Relaxed structures: SrSnO3

In SrSnO3, a fraction x of the Sn atoms was replaced by Ru. Every composition used one cell of 10 atoms with 2 of these sites, and the atoms and the lattice relaxed.

SrSnO3 (Imma), relaxed in r2SCAN (VASP):
{"group": "Imma", "cell": {"a": 5.727, "b": 8.065, "c": 5.774}, "sites": [["O", "4e", 0, 0.25, 0.073], ["O", "8g", 0.25, 0.04, 0.75], ["Sn", "4a", 0, 0, 0], ["Sr", "4e", 0, 0.25, 0.5072]]}

Sr2SnRuO6 (C2/m), spin-polarized, relaxed in r2SCAN (VASP):
{"group": "C2/m", "cell": {"a": 9.792, "b": 5.618, "c": 5.711, "beta": 125.31}, "sites": [["O", "4i", 0.2488, 0.5, 0.819], ["O", "8j", 0.0384, 0.2531, 0.2932], ["Ru", "2d", 0, 0.5, 0.5], ["Sn", "2a", 0, 0, 0], ["Sr", "4i", 0.2487, 0, 0.7435]]}

SrRuO3 (Imma), spin-polarized, relaxed in r2SCAN (VASP):
{"group": "Imma", "cell": {"a": 5.535, "b": 7.825, "c": 5.63}, "sites": [["O", "4e", 0, 0.25, 0.0622], ["O", "8g", 0.25, 0.0339, 0.75], ["Ru", "4a", 0, 0, 0], ["Sr", "4e", 0, 0.25, 0.5035]]}
